Crystal record: AgCu3In3 (I4mm)

The starting structure is that of In (I4/mmm), with 3/7 of the In replaced by Cu and 1/7 of the In replaced by Ag in one ordered arrangement.

How was it computed?
Our DFT code relaxed the cell in PBEsol, with our DFT code's soft PAW datasets, plane waves to 420 eV, Gaussian smearing of 0.1 eV. A copy was also relaxed with the hybrid HSE06 (our DFT code), the machine-learned potential MACE-MPA-0 and the hybrid HSE12s (our DFT code).

Computing times, on virtual CPUs of a shared AMD EPYC server
Method | k-points | One run
PBEsol (our DFT code) | 11×11×11 | 97 s on 1 CPU
r2SCAN (VASP) | 11×11×11 | not given
MS-PBEl (VASP) | 11×11×11 | not given
HSE12s (our DFT code) | 9×9×9 | 87 s on 16 CPUs
HSE06 (our DFT code) | 9×9×9 | 1.7 min on 16 CPUs
MACE-MPA-0 | n/a | under 1 s on 1 CPU
One run is the wall time to compute the 7-atom cell from scratch, at fixed geometry with those k-points, plus any analysis of its bands, orbitals and charges, which differs between methods.

A machine-learned potential finds that this structure, once disturbed, distorts and gains at least 33 meV per atom. HSE06 tends to make a metal's bands too wide and its moments too large, so a GGA is often nearer to measurement. HSE12s tends to make a metal's bands too wide and its moments too large, so a GGA is often nearer to measurement. HSE12s is a refit of the screened hybrid HSE06, with more exact exchange of half the range. The density of states is a broadened average over interpolated bands, and can be 20% or more from the value at the Fermi level itself.

What does the calculation predict?
Property | Method and value
Formation energy (eV/atom) | PBEsol gives 0.079, HSE06 gives 0.024, MACE-MPA-0 gives 0.064
Volume per atom (Å³) | PBEsol gives 16.95, HSE06 gives 17.79, MACE-MPA-0 gives 17.97, HSE12s gives 17.91
Density of states at E_F (states/eV per atom) | PBEsol gives 0.35, HSE06 gives 0.33, HSE12s gives 0.33

It has no band gap in PBEsol. It has none in HSE12s or HSE06 either.

What is known of its stability?
At 0 K, MACE-MPA-0 finds it unstable against strain. In PBEsol it is unstable against its elements.

Where are the atoms?
The crystal is tetragonal (I4mm). Its primitive cell in extended XYZ format, in Å:
7
Lattice="2.2932 2.2932 0 -2.2932 2.2932 0 2.2932 0 11.2845" pbc="T T T"
Cu 0 2.293 11.086
Cu 0 2.293 8.024
Cu 2.293 2.293 6.91
Ag 0 2.293 1.196
In 2.293 2.293 9.586
In 0 2.293 5.307
In 2.293 2.293 3.028